Relaxed structures: FeB4

The amount of P in FeB4 was varied, by putting it in place of one B atom (6-fold site) in cells of 20 and 10 atoms. In each cell the atoms and the lattice relaxed.

P substituting for B (6-fold site) in FeB4 (Pnnm), 6.25% P, relaxed in PBEsol (VASP):
20
Lattice="4.6299 0.0045 -2.9938 -4.6299 -0.0045 -2.9938 0.0052 5.3296 -2.9938" pbc="T T T"
Fe 0.052 2.724 -7.485
B -1.16 4.329 -7.485
B 0.704 4.686 -7.485
B 1.609 2.02 -5.984
B -1.622 3.339 -5.989
B 1.143 3.671 -5.997
Fe -2.363 5.309 -6.026
B -1.178 1.69 -5.911
Fe 2.267 5.313 -5.949
B -0.701 0.68 -4.491
B 1.171 0.996 -4.491
Fe 0.081 2.647 -4.491
B -1.269 4.185 -4.491
B 0.847 4.638 -4.491
B -1.178 1.69 -3.07
B 1.609 2.02 -2.997
B -1.622 3.339 -2.992
B 1.143 3.671 -2.985
P -0.72 0.651 -1.497
B 1.245 1.028 -1.497

P substituting for B (6-fold site) in FeB4 (Pnnm), 12.5% P, spin-polarized, relaxed in PBEsol (VASP):
10
Lattice="0 0 2.967 -5.0569 -0.4719 0 -0.5463 -5.4576 0" pbc="T T T"
B -4.037 -3.983 0
B -2.261 -3.713 0
B -3.484 -2.33 0
B -1.525 -2.039 0
Fe -2.789 -0.409 0
B -4.55 -4.913 1.483
P -1.464 -4.583 1.483
Fe -4.957 -2.869 1.483
B -3.864 -1.264 1.483
B -1.34 -1.053 1.483
